Relaxed structures: Ge4C

Films of Ge4C with (11-20) faces were cut to different thicknesses. Each has the bulk's composition, and bare surfaces. Indices refer to the conventional cell of the ordered crystal (R-3m). On the cubic axes of the simpler crystal in which C and Ge aren't told apart, (11-20) is of the type {110}. The in-plane lattice was held at the bulk's, and all atoms relaxed.

The (11-20) surface of Ge4C (R-3m), 3.7 Å film, relaxed in r2SCAN:
20
Lattice="15.481 -0.011 0 -0.8925 6.3924 0 0 0 14.8568" pbc="T T F"
Ge 7.463 1.845 5.967
Ge 7.126 4.537 5.967
Ge 13.729 2.872 6.084
Ge 0.86 3.51 6.084
C 10.812 0.607 7.337
Ge 12.673 0.959 7.326
Ge 1.915 5.422 7.326
C 3.777 5.775 7.337
Ge 5.463 1.137 7.428
Ge 9.572 2.048 7.429
Ge 5.017 4.333 7.429
Ge 9.126 5.245 7.428
Ge 2.362 2.226 7.531
C 4.223 2.579 7.52
C 10.366 3.803 7.52
Ge 12.227 4.156 7.531
Ge 1.306 0.313 8.773
Ge 13.282 6.068 8.773
Ge 7.572 1.34 8.89
Ge 7.017 5.041 8.89

The (11-20) surface of Ge4C (R-3m), 3.7 Å film, relaxed in PBEsol:
20
Lattice="15.5119 0.001 0 -0.8893 6.3699 0 0 0 14.8568" pbc="T T F"
Ge 7.489 1.807 5.967
Ge 7.134 4.564 5.967
Ge 13.775 2.862 6.08
Ge 0.848 3.509 6.08
C 10.836 0.614 7.345
Ge 12.697 0.969 7.344
Ge 1.926 5.402 7.344
C 3.787 5.757 7.345
Ge 5.475 1.135 7.432
Ge 9.592 2.051 7.424
Ge 5.03 4.32 7.424
Ge 9.147 5.236 7.432
Ge 2.37 2.217 7.512
C 4.232 2.572 7.512
C 10.391 3.798 7.512
Ge 12.252 4.154 7.512
Ge 1.293 0.324 8.777
Ge 13.33 6.047 8.777
Ge 7.579 1.379 8.89
Ge 7.044 4.992 8.89

The (11-20) surface of Ge4C (R-3m), 5.6 Å film, relaxed in r2SCAN:
30
Lattice="15.481 -0.011 0 -0.8925 6.3924 0 0 0 16.7135" pbc="T T F"
Ge 7.141 1.853 5.918
Ge 7.448 4.528 5.918
Ge 0.92 3.1 5.997
Ge 13.669 3.282 5.997
Ge 12.959 1.045 6.817
Ge 1.63 5.336 6.817
Ge 4.857 1.433 6.93
Ge 9.731 4.949 6.93
C 11.198 0.415 7.59
C 3.391 5.967 7.59
Ge 1.154 0.293 8.357
Ge 7.553 1.212 8.357
Ge 9.963 1.846 8.357
C 3.965 2.623 8.357
Ge 1.903 2.723 8.357
Ge 12.686 3.659 8.357
C 10.623 3.759 8.357
Ge 4.625 4.536 8.357
Ge 7.036 5.169 8.357
Ge 13.435 6.088 8.357
C 11.198 0.415 9.124
C 3.391 5.967 9.124
Ge 4.857 1.433 9.784
Ge 9.731 4.949 9.784
Ge 12.959 1.045 9.897
Ge 1.63 5.336 9.897
Ge 0.92 3.1 10.716
Ge 13.669 3.282 10.716
Ge 7.141 1.853 10.796
Ge 7.448 4.528 10.796

The (11-20) surface of Ge4C (R-3m), 5.6 Å film, relaxed in PBEsol:
30
Lattice="15.5119 0.001 0 -0.8893 6.3699 0 0 0 16.7135" pbc="T T F"
Ge 7.149 1.839 5.922
Ge 7.473 4.532 5.922
Ge 0.911 3.062 6.005
Ge 13.712 3.309 6.005
Ge 12.985 1.067 6.826
Ge 1.638 5.304 6.826
Ge 4.853 1.42 6.933
Ge 9.769 4.951 6.933
C 11.226 0.434 7.597
C 3.397 5.937 7.597
Ge 1.153 0.322 8.357
Ge 7.547 1.22 8.357
Ge 9.969 1.86 8.357
C 3.97 2.611 8.357
Ge 1.92 2.749 8.357
Ge 12.702 3.622 8.357
C 10.653 3.76 8.357
Ge 4.653 4.511 8.357
Ge 7.075 5.151 8.357
Ge 13.47 6.049 8.357
C 11.226 0.434 9.117
C 3.397 5.937 9.117
Ge 4.853 1.42 9.78
Ge 9.769 4.951 9.78
Ge 12.985 1.067 9.888
Ge 1.638 5.304 9.888
Ge 0.911 3.062 10.709
Ge 13.712 3.309 10.709
Ge 7.149 1.839 10.791
Ge 7.473 4.532 10.791

The (11-20) surface of Ge4C (R-3m), 7.4 Å film, relaxed in r2SCAN:
40
Lattice="15.481 -0.011 0 -0.8925 6.3924 0 0 0 18.5703" pbc="T T F"
Ge 0.852 3.136 5.922
Ge 13.737 3.245 5.922
Ge 7.002 1.904 6.003
Ge 7.586 4.478 6.003
Ge 13.004 1.019 6.728
Ge 1.584 5.363 6.728
C 11.273 0.391 7.133
C 3.315 5.99 7.133
Ge 4.819 1.451 7.153
Ge 9.77 4.93 7.153
Ge 7.896 1.221 8.199
Ge 1.854 2.574 8.194
Ge 12.735 3.808 8.194
Ge 6.693 5.161 8.199
Ge 1.177 0.229 8.342
Ge 10.34 1.588 8.343
C 3.839 2.705 8.342
C 10.75 3.676 8.342
Ge 4.249 4.793 8.343
Ge 13.412 6.152 8.342
C 11.196 0.48 10.228
Ge 4.695 1.597 10.228
Ge 13.858 2.956 10.228
Ge 0.731 3.425 10.228
Ge 9.893 4.784 10.228
C 3.393 5.901 10.228
Ge 13.181 0.612 10.377
Ge 7.139 1.964 10.371
Ge 7.45 4.417 10.371
Ge 1.407 5.77 10.377
Ge 10.216 1.734 11.418
C 3.762 2.794 11.438
C 10.827 3.588 11.438
Ge 4.373 4.647 11.418
Ge 2.03 2.167 11.842
Ge 12.558 4.215 11.842
Ge 14.183 0.049 12.649
Ge 8.033 1.282 12.567
Ge 6.556 5.1 12.567
Ge 0.406 6.332 12.649

The (11-20) surface of Ge4C (R-3m), 7.4 Å film, relaxed in PBEsol:
40
Lattice="15.5119 0.001 0 -0.8893 6.3699 0 0 0 18.5703" pbc="T T F"
Ge 0.853 3.095 5.935
Ge 13.769 3.276 5.935
Ge 7.026 1.897 5.986
Ge 7.596 4.473 5.986
Ge 13.022 1.045 6.737
Ge 1.601 5.326 6.737
C 11.295 0.395 7.15
Ge 4.852 1.451 7.159
Ge 9.77 4.92 7.159
C 3.328 5.976 7.15
Ge 7.908 1.232 8.193
Ge 1.889 2.577 8.205
Ge 12.734 3.794 8.205
Ge 6.714 5.139 8.193
Ge 1.183 0.231 8.343
Ge 13.44 6.139 8.343
Ge 10.363 1.581 8.383
C 3.874 2.696 8.376
C 10.748 3.675 8.376
Ge 4.26 4.79 8.383
C 11.193 0.49 10.195
Ge 4.704 1.605 10.187
Ge 13.885 2.954 10.228
Ge 0.738 3.416 10.228
Ge 9.918 4.766 10.187
C 3.43 5.881 10.195
Ge 13.178 0.609 10.366
Ge 7.159 1.954 10.377
Ge 7.464 4.417 10.377
Ge 1.444 5.762 10.366
Ge 10.215 1.735 11.412
C 3.773 2.791 11.42
C 10.85 3.58 11.42
Ge 4.407 4.636 11.412
Ge 2.046 2.141 11.833
Ge 12.577 4.23 11.833
Ge 14.214 0.091 12.636
Ge 8.041 1.288 12.585
Ge 6.582 5.082 12.585
Ge 0.408 6.28 12.636
